Triclinic LiGaCl3Br from first principles

This crystal was built from AgGaCl3Br (P1) by replacing Ag by Li.

VASP relaxed the cell in PBEsol, with PBE PAW potentials (Li_sv, Cl, Ga_d, Br), a 520 eV cutoff, Gaussian smearing of 0.02 eV. That geometry also served for the hybrid HSE06 (VASP) and the hybrid DD-PBE0 (VASP). A copy was also relaxed with r2SCAN (VASP).

Computing times, on virtual CPUs of a shared Intel Xeon server
Method | k-points | One run
PBEsol (VASP) | 5×5×5 | 3.6 min on 1 CPU
r2SCAN (VASP) | 5×5×5 | 3.2 min on 12 CPUs
HSE06 (VASP) | 3×3×3 | 2.4 min on 8 CPUs
DD-PBE0 (VASP) | 3×3×3 | 3.1 min on 8 CPUs
HSE06+BSE (VASP) | 5×5×5 | 60 min on 16 CPUs
One run is the wall time to compute the 6-atom cell from scratch, at fixed geometry with those k-points, plus any analysis of its bands, orbitals and charges, which differs between methods. One run of DD-PBE0 (VASP) leaves out the run for its permittivity. The time of a method with +BSE in its name includes its semilocal bands and screening, but not the run whose gap it borrows.

The formation energy's elemental references include the Br2 molecule. DD-PBE0 is a dielectric-dependent global hybrid on PBE, whose share of exact exchange is 1/ε∞. By the cell's electronic permittivity in PBEsol, 1/ε∞ is 37.0%.

The crystal is triclinic (P1). Its primitive cell in extended XYZ format, in Å:
6
Lattice="5.8813 0.0025 0.0206 -0.0246 5.8424 0.0113 -2.8262 -2.9061 4.9391" pbc="T T T"
Cl -1.264 1.67 3.711
Cl 1.259 1.635 1.216
Cl 4.602 4.2 1.229
Ga 0.012 2.94 2.462
Br 1.4 -1.505 3.716
Li 0.026 -0.021 0.043

Li has 1 Br at 2.55 and 3 Cl at 2.37 Å; Ga has 1 Br at 2.33 and 3 Cl at 2.19 to 2.20 Å.

Property | Method and value
Band gap (eV) | PBEsol gives 4.24, HSE06 gives 5.74, r2SCAN gives 4.86, DD-PBE0 gives 7.51
Formation energy (eV/atom) | PBEsol gives −1.369
Volume per atom (Å³) | PBEsol gives 28.37, r2SCAN gives 28.08
Mean static permittivity | PBEsol gives 4.3
Bulk modulus (GPa) | PBEsol gives 5
Harmonic-mean electron mass (m_e) | PBEsol gives 0.651
Long-wavelength refractive index | PBEsol gives 1.64
Shear modulus (GPa) | PBEsol gives 3
Debye temperature from elasticity (K) | PBEsol gives 113

In PBEsol the gap is indirect; the valence edge is mainly Br p and Cl p; the conduction edge is mainly Ga s and Cl p. The machine-learned potential SevenNet-l3i5 has no result, as it relaxes the parent to another structure. Excitons were added by the Bethe-Salpeter equation (HSE06+BSE, in VASP), on r2SCAN bands moved rigidly to the gap of HSE06. In tests, such excitons' binding energies lay 10 to 90% above those of published calculations. The ions are held still. In a polar crystal their screening weakens the real binding, at times severalfold if it is well under 1 eV. The equation's k-mesh and limited bands can put its refractive index 5% off, or 10% near the absorption edge. HSE06's gap is often 1 to 3 eV too narrow in a wide-gap crystal, and about 1 eV in a thin film, which puts the excitons too low by as much, and an index up to 15% too high. In HSE06+BSE, the lowest direct exciton's binding energy is 2.14 eV, the lowest bright exciton's energy is 4.33 eV and the mean refractive index at 589 nm is 1.80. The binding energy counts from the smallest direct gap, and that exciton is dark or weak.

At 0 K, PBEsol finds no imaginary vibration at the zone centre.